Relaxed structures: MoSeS

The amount of Sb in MoSeS was varied, by putting it in place of one Se atom (site 1 of 2) in cells of 36 and 12 atoms. In each cell the atoms and the lattice relaxed.

Sb substituting for Se (site 1 of 2) in MoSeS (P-3m1), 8.33% Sb, spin-polarized, relaxed in r2SCAN+D3(BJ) (VASP):
{"group": "P31m", "cell": {"a": 5.595, "c": 25.6}, "sites": [["Mo", "1a", 0, 0, 0.3689], ["Mo", "1a", 0, 0, 0.8823], ["Mo", "2b", "1/3", "2/3", 0.369], ["Mo", "2b", "1/3", "2/3", 0.8826], ["Mo", "3c", 0, 0.6647, 0.6253], ["Mo", "3c", 0, 0.6667, 0.1215], ["S", "1a", 0, 0, 0.0616], ["S", "1a", 0, 0, 0.1815], ["S", "2b", "1/3", "2/3", 0.0616], ["S", "2b", "1/3", "2/3", 0.1815], ["S", "3c", 0, 0.6659, 0.8225], ["S", "3c", 0, 0.667, 0.9425], ["Sb", "1a", 0, 0, 0.7049], ["Se", "1a", 0, 0, 0.5609], ["Se", "2b", "1/3", "2/3", 0.559], ["Se", "2b", "1/3", "2/3", 0.6919], ["Se", "3c", 0, 0.6666, 0.3032], ["Se", "3c", 0, 0.6668, 0.4347]]}

Sb substituting for Se (site 1 of 2) in MoSeS (P-3m1), 8.33% Sb, spin-polarized, relaxed in rev-vdW-DF2 (VASP):
{"group": "P31m", "cell": {"a": 5.593, "c": 25.627}, "sites": [["Mo", "1a", 0, 0, 0.3688], ["Mo", "1a", 0, 0, 0.8824], ["Mo", "2b", "1/3", "2/3", 0.3688], ["Mo", "2b", "1/3", "2/3", 0.8827], ["Mo", "3c", 0, 0.6643, 0.6254], ["Mo", "3c", 0, 0.6667, 0.1214], ["S", "1a", 0, 0, 0.0609], ["S", "1a", 0, 0, 0.1818], ["S", "2b", "1/3", "2/3", 0.0609], ["S", "2b", "1/3", "2/3", 0.1818], ["S", "3c", 0, 0.6659, 0.8221], ["S", "3c", 0, 0.6671, 0.943], ["Sb", "1a", 0, 0, 0.7061], ["Se", "1a", 0, 0, 0.5603], ["Se", "2b", "1/3", "2/3", 0.5584], ["Se", "2b", "1/3", "2/3", 0.6929], ["Se", "3c", 0, 0.6666, 0.3023], ["Se", "3c", 0, 0.6668, 0.4353]]}

Sb substituting for Se (site 1 of 2) in MoSeS (P-3m1), 25% Sb, relaxed in r2SCAN+D3(BJ) (VASP):
12
Lattice="-3.2153 0 0 1.6076 0 -2.7845 0 -26.0794 0" pbc="T T T"
S 0 -24.68 -1.856
S 0 -21.6 -1.856
Mo 0 -16.121 -1.856
Se 0 -11.224 -1.856
Se 0 -7.847 -1.856
Mo 0 -3.189 -1.856
Mo -1.608 -23.141 -0.928
Sb -1.608 -18.297 -0.928
Se -1.608 -14.462 -0.928
Mo -1.608 -9.535 -0.928
S -1.608 -4.729 -0.928
S -1.608 -1.65 -0.928

Sb substituting for Se (site 1 of 2) in MoSeS (P-3m1), 25% Sb, relaxed in rev-vdW-DF2 (VASP):
12
Lattice="-3.2175 0 0 1.6087 0 -2.7864 0 -26.0796 0" pbc="T T T"
S 0 -24.687 -1.858
S 0 -21.579 -1.858
Mo 0 -16.14 -1.858
Se 0 -11.242 -1.858
Se 0 -7.825 -1.858
Mo 0 -3.182 -1.858
Mo -1.609 -23.135 -0.929
Sb -1.609 -18.333 -0.929
Se -1.609 -14.458 -0.929
Mo -1.609 -9.533 -0.929
S -1.609 -4.735 -0.929
S -1.609 -1.63 -0.929
